Relaxed structures from a DFT study of As on Hf's site in HfO2 (Pca21)

They can include metastable forms and reference structures, such as a clean host or a free molecule. Learned potentials proposed many of the starting structures, and made any amorphous part.

A periodic cell (AsHf31O64, charge +1), relaxed in HSE06:
96
Lattice="10.4923 0 0 5.2462 -10.0601 0 5.2462 0 -10.1175" pbc="T T T"
Hf 15.899 -8.868 -10.085
Hf 18.524 -6.263 -10.054
Hf 13.302 -6.167 -10.074
Hf 10.678 -3.89 -10.108
Hf 8.08 -1.248 -10.039
As 10.868 -8.769 -9.948
O 20.019 -9.766 -9.109
O 6.724 -0.055 -8.921
O 14.599 -9.898 -8.836
O 11.926 -5.2 -8.814
O 17.175 -5.212 -8.84
O 9.307 -4.836 -8.823
O 14.542 -4.814 -8.834
O 11.998 -0.129 -8.827
O 11.193 -7.886 -8.388
O 6.022 -2.802 -8.361
O 11.255 -2.817 -8.361
O 16.465 -7.843 -8.316
O 8.593 -7.169 -8.259
O 13.846 -7.182 -8.292
O 8.62 -2.173 -8.281
O 13.866 -2.095 -8.298
Hf 13.028 -8.872 -7.56
Hf 18.197 -8.824 -7.552
Hf 15.579 -6.177 -7.552
Hf 7.713 -3.863 -7.556
Hf 12.967 -3.808 -7.558
Hf 10.387 -1.173 -7.557
Hf 5.123 -1.135 -7.649
Hf 10.334 -6.162 -7.538
O 9.115 -9.858 -6.414
O 6.497 -0.179 -6.368
O 14.36 -9.868 -6.331
O 6.459 -5.202 -6.303
O 11.711 -5.18 -6.298
O 9.085 -4.849 -6.301
O 14.328 -4.828 -6.298
O 11.729 -0.172 -6.282
O 7.161 -7.878 -5.778
O 12.392 -7.861 -5.827
O 9.781 -7.207 -5.775
O 15.027 -7.21 -5.779
O 7.158 -2.858 -5.786
O 12.402 -2.824 -5.792
O 9.8 -2.175 -5.803
O 4.555 -2.143 -5.817
Hf 10.664 -8.9 -5.074
Hf 8.051 -1.179 -5.067
Hf 13.302 -1.154 -5.061
Hf 15.907 -8.889 -5.032
Hf 8.038 -6.206 -5.023
Hf 13.289 -6.198 -5.035
Hf 5.406 -3.824 -5.037
Hf 10.665 -3.833 -5.006
O 9.257 -9.86 -3.816
O 14.517 -9.874 -3.834
O 6.642 -5.225 -3.773
O 11.916 -5.223 -3.775
O 9.286 -4.878 -3.782
O 14.54 -4.862 -3.768
O 6.634 -0.212 -3.814
O 11.904 -0.219 -3.706
O 5.96 -7.874 -3.271
O 11.169 -7.885 -3.292
O 3.337 -2.217 -3.309
O 8.598 -2.237 -3.331
O 8.534 -7.21 -3.204
O 13.833 -7.224 -3.236
O 5.953 -2.859 -3.242
O 11.202 -2.877 -3.221
Hf 7.64 -8.881 -2.48
Hf 12.896 -8.902 -2.54
Hf 5.089 -6.23 -2.527
Hf 10.317 -6.22 -2.516
Hf 7.703 -3.866 -2.534
Hf 12.946 -3.877 -2.514
Hf 5.029 -1.184 -2.533
Hf 10.246 -1.161 -2.489
O 8.778 -0.074 -1.451
O 8.917 -9.972 -1.262
O 9.079 -4.851 -1.25
O 6.099 -9.949 -1.176
O 6.462 -5.278 -1.234
O 11.697 -5.227 -1.244
O 3.839 -5.002 -1.226
O 6.284 -0.166 -1.24
O 7.148 -2.879 -0.752
O 1.896 -2.81 -0.769
O 12.396 -7.884 -0.734
O 9.732 -7.241 -0.738
O 4.506 -2.259 -0.749
O 9.767 -2.217 -0.722
O 4.627 -7.51 -0.616
O 7.133 -7.936 -0.542
Hf 10.671 -3.857 -0.009
Hf 8.001 -1.202 -0.018

A periodic cell (AsHf31O64, charge -1), relaxed in HSE06:
96
Lattice="10.4923 0 0 5.2462 -10.0601 0 5.2462 0 -10.1175" pbc="T T T"
As 10.775 -8.536 -10.053
Hf 13.31 -6.175 -10.092
Hf 18.514 -6.203 -10.085
Hf 15.917 -3.864 -10.096
Hf 13.295 -1.156 -10.105
O 14.511 -9.874 -8.859
O 11.842 -0.217 -8.873
O 19.641 -9.917 -8.788
O 11.9 -5.22 -8.842
O 17.144 -5.239 -8.831
O 14.527 -4.874 -8.841
O 9.271 -4.826 -8.842
O 6.699 -0.258 -8.783
O 11.206 -7.842 -8.388
O 16.444 -7.902 -8.302
O 8.568 -7.186 -8.275
O 13.818 -7.223 -8.302
O 5.938 -2.879 -8.286
O 11.199 -2.877 -8.309
O 8.586 -2.192 -8.285
O 13.835 -2.23 -8.312
Hf 12.952 -8.938 -7.593
Hf 18.194 -8.923 -7.611
Hf 10.289 -6.161 -7.563
Hf 15.566 -6.229 -7.566
Hf 12.941 -3.861 -7.569
Hf 7.683 -3.847 -7.577
Hf 10.313 -1.188 -7.609
Hf 5.067 -1.135 -7.63
O 11.718 -0.205 -6.356
O 9.094 -9.857 -6.292
O 14.335 -9.881 -6.34
O 6.442 -5.227 -6.306
O 11.685 -5.218 -6.299
O 14.311 -4.861 -6.311
O 9.068 -4.846 -6.31
O 6.449 -0.181 -6.307
O 7.163 -7.898 -5.767
O 12.394 -7.888 -5.799
O 9.79 -7.203 -5.778
O 15.026 -7.208 -5.757
O 7.164 -2.87 -5.766
O 12.409 -2.871 -5.765
O 4.542 -2.174 -5.789
O 9.799 -2.173 -5.781
Hf 15.921 -8.908 -5.07
Hf 5.408 -3.85 -5.058
Hf 8.052 -1.186 -5.053
Hf 13.298 -1.183 -5.064
Hf 10.657 -8.897 -5.046
Hf 8.036 -6.228 -5.041
Hf 13.277 -6.219 -5.035
Hf 10.656 -3.844 -5.02
O 11.897 -0.174 -3.859
O 9.272 -9.891 -3.777
O 14.527 -9.87 -3.827
O 6.653 -5.23 -3.783
O 11.908 -5.224 -3.775
O 9.281 -4.869 -3.784
O 14.531 -4.85 -3.792
O 6.654 -0.209 -3.793
O 11.193 -7.895 -3.251
O 3.327 -2.19 -3.257
O 8.591 -2.211 -3.295
O 5.944 -7.908 -3.221
O 8.567 -7.225 -3.234
O 13.829 -7.203 -3.209
O 5.946 -2.872 -3.245
O 11.194 -2.872 -3.218
Hf 7.681 -8.959 -2.527
Hf 12.946 -8.92 -2.525
Hf 5.096 -6.194 -2.539
Hf 10.314 -6.221 -2.519
Hf 7.703 -3.852 -2.524
Hf 12.939 -3.86 -2.501
Hf 5.073 -1.181 -2.513
Hf 10.322 -1.146 -2.476
O 14.2 -10.029 -1.377
O 1.401 -0.392 -1.393
O 9.116 -9.837 -1.251
O 11.701 -5.251 -1.25
O 6.478 -5.223 -1.26
O 3.842 -4.864 -1.266
O 9.086 -4.835 -1.256
O 6.418 -0.177 -1.267
O 7.142 -7.896 -0.68
O 12.446 -7.906 -0.7
O 9.778 -7.194 -0.709
O 1.953 -2.943 -0.653
O 7.154 -2.86 -0.732
O 4.531 -2.179 -0.725
O 9.805 -2.194 -0.701
O 4.635 -7.091 -0.602
Hf 10.654 -8.899 -0.001
Hf 5.419 -3.856 0
Hf 2.762 -1.16 -0.009

A periodic cell (AsHf31O64, net moment 1 μB), relaxed in HSE06:
96
Lattice="10.4923 0 0 5.2462 -10.0601 0 5.2462 0 -10.1175" pbc="T T T"
Hf 13.302 -6.177 -10.081
Hf 18.493 -6.221 -10.069
Hf 15.915 -3.866 -10.112
As 10.778 -8.584 -9.922
O 14.531 -9.879 -8.861
O 19.773 -9.797 -8.902
O 6.668 -0.154 -8.853
O 11.9 -0.189 -8.873
O 11.889 -5.22 -8.829
O 17.135 -5.228 -8.831
O 14.51 -4.85 -8.845
O 9.262 -4.811 -8.84
O 11.168 -7.861 -8.349
O 16.44 -7.885 -8.311
O 8.56 -7.159 -8.252
O 13.806 -7.205 -8.289
O 5.945 -2.854 -8.305
O 11.203 -2.863 -8.329
O 8.564 -2.155 -8.282
O 13.824 -2.139 -8.3
Hf 12.991 -8.925 -7.577
Hf 18.192 -8.887 -7.606
Hf 15.564 -6.212 -7.56
Hf 7.68 -3.836 -7.577
Hf 12.945 -3.834 -7.571
Hf 10.33 -1.183 -7.603
Hf 5.085 -1.131 -7.638
Hf 10.281 -6.124 -7.54
O 11.72 -0.192 -6.355
O 9.098 -9.86 -6.348
O 14.347 -9.877 -6.338
O 6.444 -5.22 -6.305
O 11.69 -5.197 -6.298
O 9.066 -4.838 -6.306
O 14.31 -4.848 -6.311
O 6.471 -0.184 -6.338
O 7.164 -7.898 -5.775
O 12.398 -7.884 -5.807
O 9.788 -7.195 -5.766
O 15.029 -7.206 -5.759
O 7.162 -2.87 -5.767
O 12.406 -2.856 -5.778
O 4.552 -2.163 -5.802
O 9.802 -2.174 -5.791
Hf 10.664 -8.896 -5.061
Hf 15.92 -8.907 -5.064
Hf 5.404 -3.846 -5.056
Hf 8.056 -1.192 -5.055
Hf 13.302 -1.177 -5.081
Hf 8.031 -6.228 -5.033
Hf 13.279 -6.212 -5.036
Hf 10.662 -3.838 -5.006
O 11.9 -0.188 -3.852
O 9.264 -9.884 -3.801
O 14.525 -9.88 -3.833
O 6.643 -5.242 -3.776
O 11.912 -5.229 -3.773
O 9.279 -4.877 -3.783
O 14.537 -4.86 -3.783
O 6.649 -0.212 -3.808
O 11.189 -7.902 -3.261
O 3.329 -2.198 -3.272
O 8.595 -2.222 -3.297
O 5.949 -7.922 -3.218
O 8.547 -7.227 -3.211
O 13.835 -7.214 -3.217
O 5.951 -2.88 -3.242
O 11.204 -2.88 -3.209
Hf 7.669 -8.972 -2.522
Hf 12.949 -8.924 -2.536
Hf 5.1 -6.219 -2.543
Hf 10.308 -6.232 -2.519
Hf 7.706 -3.863 -2.527
Hf 12.95 -3.872 -2.5
Hf 5.068 -1.188 -2.534
Hf 10.324 -1.147 -2.484
O 14.216 -10.013 -1.379
O 1.355 -0.36 -1.36
O 9.11 -9.861 -1.262
O 3.847 -4.945 -1.252
O 9.082 -4.847 -1.252
O 6.419 -0.196 -1.272
O 6.473 -5.264 -1.245
O 11.694 -5.259 -1.247
O 12.424 -7.905 -0.714
O 9.74 -7.218 -0.71
O 1.959 -2.945 -0.663
O 7.16 -2.872 -0.732
O 4.52 -2.205 -0.744
O 9.799 -2.198 -0.707
O 7.089 -7.971 -0.588
O 4.614 -7.249 -0.557
Hf 10.66 -8.904 -0.007
Hf 5.42 -3.869 -0.004
Hf 2.769 -1.166 -0.023
Hf 8.05 -1.159 -0.022

A periodic cell (AsHf31O64, charge +1), relaxed in DD-RSH-CAM:
96
Lattice="10.4923 0 0 5.2462 -10.0601 0 5.2462 0 -10.1175" pbc="T T T"
Hf 15.903 -8.86 -10.073
Hf 13.3 -6.173 -10.066
Hf 10.681 -3.89 -10.097
As 10.87 -8.768 -9.95
Hf 18.518 -6.266 -10.041
Hf 8.085 -1.259 -10.028
O 20.047 -9.775 -9.119
O 6.747 -0.042 -8.927
O 14.614 -9.914 -8.836
O 11.938 -5.19 -8.808
O 17.183 -5.199 -8.836
O 9.319 -4.851 -8.818
O 14.552 -4.825 -8.829
O 12.014 -0.114 -8.825
O 11.201 -7.88 -8.407
O 6.037 -2.787 -8.373
O 11.269 -2.808 -8.369
O 16.473 -7.83 -8.322
O 8.596 -7.175 -8.262
O 13.858 -7.193 -8.302
O 8.638 -2.189 -8.287
O 13.88 -2.104 -8.311
Hf 13.03 -8.87 -7.555
Hf 5.124 -1.135 -7.648
Hf 18.193 -8.813 -7.536
Hf 10.336 -6.174 -7.531
Hf 15.579 -6.179 -7.541
Hf 7.715 -3.862 -7.545
Hf 12.972 -3.805 -7.55
Hf 10.392 -1.178 -7.545
O 9.105 -9.867 -6.417
O 6.488 -0.168 -6.372
O 14.351 -9.88 -6.33
O 6.448 -5.188 -6.299
O 11.7 -5.169 -6.296
O 9.077 -4.863 -6.299
O 14.317 -4.84 -6.293
O 11.719 -0.159 -6.275
O 7.145 -7.865 -5.782
O 12.379 -7.848 -5.842
O 9.768 -7.219 -5.783
O 15.014 -7.219 -5.787
O 7.15 -2.849 -5.794
O 12.391 -2.812 -5.804
O 4.545 -2.152 -5.83
O 9.789 -2.185 -5.81
Hf 10.664 -8.898 -5.069
Hf 8.048 -1.181 -5.058
Hf 13.302 -1.158 -5.056
Hf 15.898 -8.884 -5.021
Hf 8.035 -6.208 -5.014
Hf 13.285 -6.202 -5.027
Hf 5.402 -3.817 -5.029
Hf 10.663 -3.829 -4.998
O 9.267 -9.875 -3.819
O 14.525 -9.887 -3.834
O 6.652 -5.212 -3.768
O 11.924 -5.211 -3.773
O 9.294 -4.889 -3.779
O 14.547 -4.872 -3.765
O 6.642 -0.198 -3.813
O 11.911 -0.206 -3.702
O 5.97 -7.861 -3.279
O 11.179 -7.872 -3.305
O 5.964 -2.848 -3.252
O 3.347 -2.229 -3.322
O 8.608 -2.246 -3.339
O 8.543 -7.22 -3.212
O 13.841 -7.233 -3.244
O 11.211 -2.865 -3.232
Hf 7.636 -8.877 -2.471
Hf 12.896 -8.898 -2.533
Hf 5.089 -6.232 -2.522
Hf 10.318 -6.222 -2.505
Hf 7.706 -3.861 -2.524
Hf 12.945 -3.872 -2.508
Hf 5.027 -1.19 -2.527
Hf 10.244 -1.161 -2.481
O 8.757 -0.097 -1.46
O 8.899 -9.992 -1.266
O 6.077 -9.929 -1.177
O 6.453 -5.27 -1.23
O 11.685 -5.209 -1.243
O 3.828 -5.017 -1.223
O 9.069 -4.864 -1.247
O 6.268 -0.15 -1.241
O 7.137 -2.869 -0.76
O 1.887 -2.801 -0.778
O 4.5 -2.273 -0.758
O 12.387 -7.871 -0.744
O 9.724 -7.252 -0.746
O 9.756 -2.228 -0.735
O 4.626 -7.525 -0.618
O 7.128 -7.933 -0.547
Hf 10.668 -3.852 -0.001
Hf 8.001 -1.208 -0.011

A periodic cell (AsHf31O64, charge -1), relaxed in DD-RSH-CAM:
96
Lattice="10.4923 0 0 5.2462 -10.0601 0 5.2462 0 -10.1175" pbc="T T T"
Hf 15.896 -8.897 -10.112
As 10.788 -8.505 -10.053
Hf 13.311 -6.175 -10.082
Hf 18.512 -6.205 -10.076
Hf 10.662 -3.851 -10.109
Hf 15.915 -3.862 -10.089
Hf 13.292 -1.16 -10.096
O 14.518 -9.884 -8.855
O 11.845 -0.207 -8.871
O 19.634 -9.937 -8.77
O 11.91 -5.207 -8.839
O 17.155 -5.228 -8.828
O 14.537 -4.887 -8.837
O 9.281 -4.838 -8.839
O 6.712 -0.252 -8.771
O 11.219 -7.825 -8.415
O 16.452 -7.892 -8.313
O 8.577 -7.194 -8.284
O 13.826 -7.233 -8.312
O 5.947 -2.872 -8.296
O 11.208 -2.869 -8.318
O 8.595 -2.202 -8.298
O 13.846 -2.247 -8.325
Hf 12.957 -8.939 -7.584
Hf 18.194 -8.923 -7.605
Hf 10.289 -6.163 -7.555
Hf 15.569 -6.233 -7.558
Hf 12.942 -3.858 -7.56
Hf 7.685 -3.842 -7.571
Hf 10.313 -1.192 -7.604
Hf 5.068 -1.138 -7.623
O 11.707 -0.193 -6.353
O 9.085 -9.868 -6.284
O 14.326 -9.893 -6.336
O 6.431 -5.215 -6.302
O 11.675 -5.206 -6.294
O 9.058 -4.858 -6.308
O 14.3 -4.873 -6.307
O 6.44 -0.168 -6.303
O 7.153 -7.888 -5.777
O 12.384 -7.877 -5.812
O 9.782 -7.212 -5.788
O 15.016 -7.216 -5.766
O 7.155 -2.862 -5.775
O 12.4 -2.861 -5.774
O 4.532 -2.184 -5.799
O 9.79 -2.182 -5.792
Hf 15.921 -8.905 -5.062
Hf 5.407 -3.845 -5.052
Hf 13.296 -1.186 -5.057
Hf 10.654 -8.895 -5.04
Hf 8.035 -6.231 -5.036
Hf 13.276 -6.223 -5.027
Hf 10.654 -3.84 -5.013
Hf 8.051 -1.19 -5.045
O 11.908 -0.161 -3.859
O 9.281 -9.902 -3.771
O 14.537 -9.883 -3.826
O 6.662 -5.22 -3.779
O 11.918 -5.213 -3.772
O 9.29 -4.879 -3.782
O 14.541 -4.86 -3.789
O 6.662 -0.198 -3.791
O 11.202 -7.885 -3.264
O 5.955 -2.863 -3.254
O 3.335 -2.199 -3.267
O 8.6 -2.223 -3.306
O 5.954 -7.897 -3.229
O 8.577 -7.232 -3.246
O 13.839 -7.211 -3.216
O 11.202 -2.864 -3.228
Hf 7.685 -8.959 -2.524
Hf 12.944 -8.92 -2.519
Hf 5.1 -6.192 -2.536
Hf 10.316 -6.224 -2.513
Hf 12.94 -3.856 -2.493
Hf 7.704 -3.848 -2.517
Hf 5.075 -1.185 -2.506
Hf 10.323 -1.152 -2.466
O 14.181 -10.049 -1.383
O 1.403 -0.388 -1.398
O 6.469 -5.211 -1.256
O 3.833 -4.875 -1.263
O 9.076 -4.847 -1.253
O 6.406 -0.164 -1.266
O 9.108 -9.846 -1.245
O 11.692 -5.242 -1.247
O 7.125 -7.887 -0.685
O 12.441 -7.896 -0.711
O 9.767 -7.203 -0.72
O 1.943 -2.937 -0.661
O 7.144 -2.852 -0.743
O 4.52 -2.187 -0.736
O 9.796 -2.205 -0.711
O 4.643 -7.092 -0.6
Hf 2.757 -1.163 -0.003

A periodic cell (AsHf31O64, net moment 1 μB), relaxed in DD-RSH-CAM:
96
Lattice="10.4923 0 0 5.2462 -10.0601 0 5.2462 0 -10.1175" pbc="T T T"
Hf 15.904 -8.9 -10.116
Hf 13.301 -6.179 -10.071
Hf 18.488 -6.225 -10.059
Hf 10.664 -3.863 -10.112
Hf 15.914 -3.862 -10.105
As 10.78 -8.564 -9.914
O 14.541 -9.89 -8.857
O 19.783 -9.8 -8.898
O 11.909 -0.176 -8.871
O 11.898 -5.207 -8.825
O 17.143 -5.216 -8.829
O 14.518 -4.862 -8.842
O 9.271 -4.821 -8.837
O 6.682 -0.142 -8.846
O 11.173 -7.848 -8.363
O 16.448 -7.874 -8.321
O 8.566 -7.163 -8.259
O 13.814 -7.215 -8.298
O 11.214 -2.853 -8.338
O 5.955 -2.843 -8.316
O 8.575 -2.166 -8.294
O 13.836 -2.147 -8.311
Hf 12.995 -8.923 -7.568
Hf 18.193 -8.881 -7.6
Hf 15.565 -6.215 -7.552
Hf 7.682 -3.831 -7.571
Hf 12.947 -3.828 -7.563
Hf 10.333 -1.188 -7.596
Hf 5.088 -1.131 -7.634
Hf 10.279 -6.125 -7.53
O 11.711 -0.179 -6.354
O 9.09 -9.87 -6.345
O 14.339 -9.89 -6.335
O 6.433 -5.207 -6.302
O 11.679 -5.184 -6.295
O 9.055 -4.851 -6.305
O 14.3 -4.859 -6.309
O 6.463 -0.172 -6.335
O 7.153 -7.888 -5.785
O 12.388 -7.874 -5.817
O 9.778 -7.204 -5.774
O 15.019 -7.216 -5.77
O 7.153 -2.861 -5.777
O 12.396 -2.845 -5.787
O 4.543 -2.171 -5.814
O 9.792 -2.185 -5.801
Hf 10.661 -8.893 -5.054
Hf 15.919 -8.904 -5.056
Hf 13.303 -1.181 -5.075
Hf 8.028 -6.232 -5.025
Hf 13.278 -6.216 -5.029
Hf 5.402 -3.84 -5.049
Hf 10.661 -3.834 -4.999
Hf 8.054 -1.198 -5.046
O 11.912 -0.175 -3.855
O 9.273 -9.896 -3.798
O 14.536 -9.894 -3.833
O 6.651 -5.232 -3.771
O 11.921 -5.218 -3.771
O 9.288 -4.888 -3.781
O 14.547 -4.872 -3.781
O 6.657 -0.201 -3.805
O 11.198 -7.893 -3.272
O 5.961 -2.872 -3.252
O 3.339 -2.208 -3.283
O 8.605 -2.235 -3.308
O 5.96 -7.913 -3.225
O 8.555 -7.237 -3.22
O 13.846 -7.223 -3.224
O 11.214 -2.872 -3.221
Hf 7.67 -8.973 -2.516
Hf 12.949 -8.922 -2.529
Hf 5.102 -6.221 -2.536
Hf 10.31 -6.236 -2.511
Hf 7.708 -3.859 -2.519
Hf 12.951 -3.868 -2.494
Hf 5.07 -1.194 -2.527
Hf 10.327 -1.154 -2.476
O 14.197 -10.036 -1.389
O 1.359 -0.36 -1.366
O 9.104 -9.872 -1.258
O 3.838 -4.957 -1.25
O 6.408 -0.183 -1.271
O 6.464 -5.254 -1.241
O 11.684 -5.248 -1.245
O 9.073 -4.859 -1.25
O 4.51 -2.214 -0.754
O 12.414 -7.895 -0.725
O 9.729 -7.227 -0.719
O 1.948 -2.939 -0.674
O 7.15 -2.862 -0.741
O 9.788 -2.21 -0.719
O 7.073 -7.967 -0.587
O 4.61 -7.258 -0.556
Hf 2.763 -1.169 -0.017
Hf 8.048 -1.163 -0.015
